HfMoTe4 (P-6m2)

HfMoTe4 was modelled from TiMoTe4 (P-6m2; itself made from MoTe2 by substitution) by replacing Ti by Hf.

How was it computed?
Structure relaxed by rev-vdW-DF2 in the program VASP. Also run on that structure: r2SCAN (GPAW).

Computing times, on virtual CPUs of a shared server
Method | k-points | One run
rev-vdW-DF2 (VASP) | 12×12×3 | not given
r2SCAN (GPAW) | 12×12×3 | 3.7 min on 4 CPUs
One run is the wall time to compute the 6-atom cell from scratch, at fixed geometry with those k-points, plus any analysis of its bands, orbitals and charges, which differs between methods.

The density of states is a broadened average over interpolated bands, and can be 20% or more from the value at the Fermi level itself.

What does the calculation predict?
Formation energy (eV/atom): rev-vdW-DF2 gives −0.425
Volume per atom (Å³): rev-vdW-DF2 gives 27.46
Density of states at E_F (states/eV per atom): rev-vdW-DF2 gives 0.30, r2SCAN gives 0.22

It has no band gap in rev-vdW-DF2, and the states at the Fermi level are mainly Te p and Hf d.

Where are the atoms?
data_HfMoTe4
_symmetry_space_group_name_H-M 'P-6m2'
_symmetry_Int_Tables_number 187
_cell_length_a 3.691
_cell_length_b 3.691
_cell_length_c 13.962
_cell_angle_alpha 90
_cell_angle_beta 90
_cell_angle_gamma 120
loop_
_atom_site_label
_atom_site_fract_x
_atom_site_fract_y
_atom_site_fract_z
Hf1 0 0 0.5
Mo1 0.6667 0.3333 0
Te1 0.6667 0.3333 0.363
Te2 0 0 0.1259